Relaxed structures: Li2CdSiSe2Te2

In Li2CdSiSe2Te2, a fraction x of the Se atoms was replaced by S. Every composition used one cell of 8 atoms with 2 of these sites, and the atoms and the lattice relaxed.

Li2CdSiSe2Te2 (Fmm2), relaxed in r2SCAN+D3(BJ):
{"group": "Fmm2", "cell": {"a": 8.282, "b": 8.611, "c": 11.855}, "sites": [["Cd", "4a", 0, 0, 0.2313], ["Li", "8b", 0.25, 0.25, 0.0047], ["Se", "8d", 0.2196, 0, 0.6103], ["Si", "4a", 0, 0, 0.7281], ["Te", "8c", 0, 0.2263, 0.86]]}

Li2CdSiSeSTe2 (Cm), relaxed in PBEsol:
{"group": "Cm", "cell": {"a": 8.103, "b": 8.556, "c": 7.096, "beta": 124.3}, "sites": [["Cd", "2a", 0.2691, 0.5, 0.5423], ["Li", "4b", 0.2457, 0.2372, 0.9803], ["S", "2a", 0.162, 0, 0.7685], ["Se", "2a", 0.112, 0.5, 0.7943], ["Si", "2a", 0.2677, 0, 0.5502], ["Te", "4b", 0.1442, 0.2271, 0.2826]]}

Li2CdSiSeSTe2 (Cm), relaxed in r2SCAN+D3(BJ):
{"group": "Cm", "cell": {"a": 8.164, "b": 8.569, "c": 7.089, "beta": 124.71}, "sites": [["Cd", "2a", 0.2297, 0, 0.4579], ["Li", "4b", 0.2548, 0.262, 0.0186], ["S", "2a", 0.335, 0.5, 0.2307], ["Se", "2a", 0.3893, 0, 0.2076], ["Si", "2a", 0.2315, 0.5, 0.4488], ["Te", "4b", 0.3571, 0.2739, 0.7183]]}

Li2CdSiS2Te2 (Fmm2), relaxed in PBEsol:
{"group": "Fmm2", "cell": {"a": 7.99, "b": 8.522, "c": 11.517}, "sites": [["Cd", "4a", 0, 0, 0.2267], ["Li", "8b", 0.25, 0.25, 0.0146], ["S", "8d", 0.2161, 0, 0.6086], ["Si", "4a", 0, 0, 0.7209], ["Te", "8c", 0, 0.2268, 0.8577]]}

Li2CdSiS2Te2 (Fmm2), relaxed in r2SCAN+D3(BJ):
{"group": "Fmm2", "cell": {"a": 8.061, "b": 8.536, "c": 11.429}, "sites": [["Cd", "4a", 0, 0, 0.2268], ["Li", "8b", 0.25, 0.25, 0.014], ["S", "8d", 0.2144, 0, 0.6089], ["Si", "4a", 0, 0, 0.7203], ["Te", "8c", 0, 0.2259, 0.8583]]}
